Relaxed structures: WO3

In WO3, one W atom in 8 was replaced by Sc, Ru or Pt. All runs used one cell of 32 atoms, in which the atoms and the lattice relaxed.

WO3 (P4/ncc), relaxed in CAM-B3LYP:
{"group": "P4/ncc", "origin": 2, "cell": {"a": 5.248, "c": 7.977}, "sites": [["O", "4c", 0.25, 0.25, 0.0023], ["O", "8f", 0.0296, 0.5296, 0.75], ["W", "4c", 0.25, 0.25, 0.2864]]}

Sc substituting for W in WO3 (P4/ncc), 1 in 8, spin-polarized, relaxed in r2SCAN:
{"group": "I4", "cell": {"a": 7.557, "c": 16.061}, "sites": [["O", "2a", 0, 0, 0.2546], ["O", "2a", 0, 0, 0.5005], ["O", "2a", 0, 0, 0.7474], ["O", "2a", 0, 0, 0.9882], ["O", "4b", 0, 0.5, 0.2535], ["O", "4b", 0, 0.5, 0.4986], ["O", "8c", 0.0001, 0.2499, 0.3773], ["O", "8c", 0.0003, 0.7516, 0.8747], ["O", "8c", 0.0009, 0.7532, 0.6278], ["O", "8c", 0.0016, 0.7342, 0.1156], ["Sc", "2a", 0, 0, 0.1241], ["W", "2a", 0, 0, 0.363], ["W", "2a", 0, 0, 0.6093], ["W", "2a", 0, 0, 0.8561], ["W", "4b", 0, 0.5, 0.1441], ["W", "4b", 0, 0.5, 0.3913]]}

Sc substituting for W in WO3 (P4/ncc), 1 in 8, spin-polarized, relaxed in PBEsol:
{"group": "I4", "cell": {"a": 7.59, "c": 15.789}, "sites": [["O", "2a", 0, 0, 0.2531], ["O", "2a", 0, 0, 0.5011], ["O", "2a", 0, 0, 0.7481], ["O", "2a", 0, 0, 0.9867], ["O", "4b", 0, 0.5, 0.0007], ["O", "4b", 0, 0.5, 0.2545], ["O", "8c", 0.0009, 0.75, 0.3776], ["O", "8c", 0.0009, 0.7496, 0.8743], ["O", "8c", 0.0011, 0.7522, 0.6284], ["O", "8c", 0.0012, 0.735, 0.1153], ["Sc", "2a", 0, 0, 0.1176], ["W", "2a", 0, 0, 0.3638], ["W", "2a", 0, 0, 0.6129], ["W", "2a", 0, 0, 0.8612], ["W", "4b", 0, 0.5, 0.1418], ["W", "4b", 0, 0.5, 0.3896]]}

Ru substituting for W in WO3 (P4/ncc), 1 in 8, spin-polarized, relaxed in r2SCAN:
{"group": "I4", "cell": {"a": 7.369, "c": 15.839}, "sites": [["O", "2a", 0, 0, 0.0032], ["O", "2a", 0, 0, 0.2463], ["O", "2a", 0, 0, 0.4952], ["O", "2a", 0, 0, 0.7469], ["O", "4b", 0, 0.5, 0.0022], ["O", "4b", 0, 0.5, 0.253], ["O", "8c", 0.0447, 0.7506, 0.6239], ["O", "8c", 0.0454, 0.7497, 0.1253], ["O", "8c", 0.0461, 0.2502, 0.3741], ["O", "8c", 0.0464, 0.2486, 0.8764], ["Ru", "2a", 0, 0, 0.1117], ["W", "2a", 0, 0, 0.3564], ["W", "2a", 0, 0, 0.605], ["W", "2a", 0, 0, 0.856], ["W", "4b", 0, 0.5, 0.1426], ["W", "4b", 0, 0.5, 0.3923]]}

Ru substituting for W in WO3 (P4/ncc), 1 in 8, spin-polarized, relaxed in PBEsol:
{"group": "I4", "cell": {"a": 7.428, "c": 15.612}, "sites": [["O", "2a", 0, 0, 0.0015], ["O", "2a", 0, 0, 0.245], ["O", "2a", 0, 0, 0.4949], ["O", "2a", 0, 0, 0.7474], ["O", "4b", 0, 0.5, 0.003], ["O", "4b", 0, 0.5, 0.2536], ["O", "8c", 0.0348, 0.7506, 0.1249], ["O", "8c", 0.0354, 0.7506, 0.6243], ["O", "8c", 0.0401, 0.25, 0.3738], ["O", "8c", 0.0406, 0.249, 0.8769], ["Ru", "2a", 0, 0, 0.113], ["W", "2a", 0, 0, 0.3581], ["W", "2a", 0, 0, 0.6076], ["W", "2a", 0, 0, 0.8594], ["W", "4b", 0, 0.5, 0.1401], ["W", "4b", 0, 0.5, 0.39]]}

Ru substituting for W in WO3 (P4/ncc), 1 in 8, spin-polarized, relaxed in CAM-B3LYP:
{"group": "I4", "cell": {"a": 7.394, "c": 15.945}, "sites": [["O", "2a", 0, 0, 0.0058], ["O", "2a", 0, 0, 0.2477], ["O", "2a", 0, 0, 0.4965], ["O", "2a", 0, 0, 0.7474], ["O", "4b", 0, 0.5, 0.0007], ["O", "4b", 0, 0.5, 0.2519], ["O", "8c", 0.0326, 0.2501, 0.3741], ["O", "8c", 0.0327, 0.2483, 0.8761], ["O", "8c", 0.0329, 0.7505, 0.6238], ["O", "8c", 0.034, 0.7493, 0.1257], ["Ru", "2a", 0, 0, 0.1123], ["W", "2a", 0, 0, 0.3559], ["W", "2a", 0, 0, 0.6045], ["W", "2a", 0, 0, 0.8547], ["W", "4b", 0, 0.5, 0.1431], ["W", "4b", 0, 0.5, 0.3927]]}

Pt substituting for W in WO3 (P4/ncc), 1 in 8, spin-polarized, relaxed in r2SCAN (doubtful: the cells may differ in a second way, such as a distortion that only some of them made, so their differences needn't come from the stated change):
{"group": "I4", "cell": {"a": 7.39, "c": 15.814}, "sites": [["O", "2a", 0, 0, 0.0055], ["O", "2a", 0, 0, 0.2458], ["O", "2a", 0, 0, 0.4936], ["O", "2a", 0, 0, 0.7458], ["O", "4b", 0, 0.5, 0.0008], ["O", "4b", 0, 0.5, 0.2535], ["O", "8c", 0.0435, 0.2478, 0.8762], ["O", "8c", 0.0436, 0.2495, 0.3735], ["O", "8c", 0.0445, 0.2489, 0.6229], ["O", "8c", 0.0507, 0.2552, 0.1267], ["Pt", "2a", 0, 0, 0.1191], ["W", "2a", 0, 0, 0.3581], ["W", "2a", 0, 0, 0.6045], ["W", "2a", 0, 0, 0.8548], ["W", "4b", 0, 0.5, 0.1424], ["W", "4b", 0, 0.5, 0.3909]]}

Pt substituting for W in WO3 (P4/ncc), 1 in 8, spin-polarized, relaxed in PBEsol (doubtful: the cells may differ in a second way, such as a distortion that only some of them made, so their differences needn't come from the stated change):
{"group": "I4", "cell": {"a": 7.528, "c": 15.482}, "sites": [["O", "2a", 0, 0, 0.2455], ["O", "2a", 0, 0, 0.4955], ["O", "2a", 0, 0, 0.7487], ["O", "2a", 0, 0, 0.9991], ["O", "4b", 0, 0.5, 0.0018], ["O", "4b", 0, 0.5, 0.2533], ["O", "8c", 0.0047, 0.2487, 0.6245], ["O", "8c", 0.0048, 0.2539, 0.1245], ["O", "8c", 0.0228, 0.2492, 0.3742], ["O", "8c", 0.023, 0.2498, 0.876], ["Pt", "2a", 0, 0, 0.1192], ["W", "2a", 0, 0, 0.3616], ["W", "2a", 0, 0, 0.6101], ["W", "2a", 0, 0, 0.8626], ["W", "4b", 0, 0.5, 0.138], ["W", "4b", 0, 0.5, 0.3876]]}

Pt substituting for W in WO3 (P4/ncc), 1 in 8, spin-polarized, relaxed in CAM-B3LYP (doubtful: the cells may differ in a second way, such as a distortion that only some of them made, so their differences needn't come from the stated change):
{"group": "I4", "cell": {"a": 7.425, "c": 15.942}, "sites": [["O", "2a", 0, 0, 0.0122], ["O", "2a", 0, 0, 0.247], ["O", "2a", 0, 0, 0.493], ["O", "2a", 0, 0, 0.7447], ["O", "4b", 0, 0.5, 0.2527], ["O", "4b", 0, 0.5, 0.4986], ["O", "8c", 0.0258, 0.2467, 0.8759], ["O", "8c", 0.0261, 0.2493, 0.3732], ["O", "8c", 0.0311, 0.2484, 0.6218], ["O", "8c", 0.0338, 0.2563, 0.1285], ["Pt", "2a", 0, 0, 0.1226], ["W", "2a", 0, 0, 0.3579], ["W", "2a", 0, 0, 0.6023], ["W", "2a", 0, 0, 0.8514], ["W", "4b", 0, 0.5, 0.1435], ["W", "4b", 0, 0.5, 0.391]]}

Pt substituting for W in WO3 (P4/ncc), 1 in 8, spin-polarized, relaxed in HSE06 (doubtful: the cells may differ in a second way, such as a distortion that only some of them made, so their differences needn't come from the stated change):
{"group": "I4", "cell": {"a": 7.419, "c": 15.881}, "sites": [["O", "2a", 0, 0, 0.0109], ["O", "2a", 0, 0, 0.2468], ["O", "2a", 0, 0, 0.4928], ["O", "2a", 0, 0, 0.7451], ["O", "4b", 0, 0.5, 0.2528], ["O", "4b", 0, 0.5, 0.499], ["O", "8c", 0.0281, 0.2469, 0.8761], ["O", "8c", 0.0284, 0.2494, 0.3731], ["O", "8c", 0.0323, 0.2484, 0.6218], ["O", "8c", 0.0357, 0.2558, 0.1283], ["Pt", "2a", 0, 0, 0.1223], ["W", "2a", 0, 0, 0.3585], ["W", "2a", 0, 0, 0.6028], ["W", "2a", 0, 0, 0.8525], ["W", "4b", 0, 0.5, 0.1429], ["W", "4b", 0, 0.5, 0.3907]]}
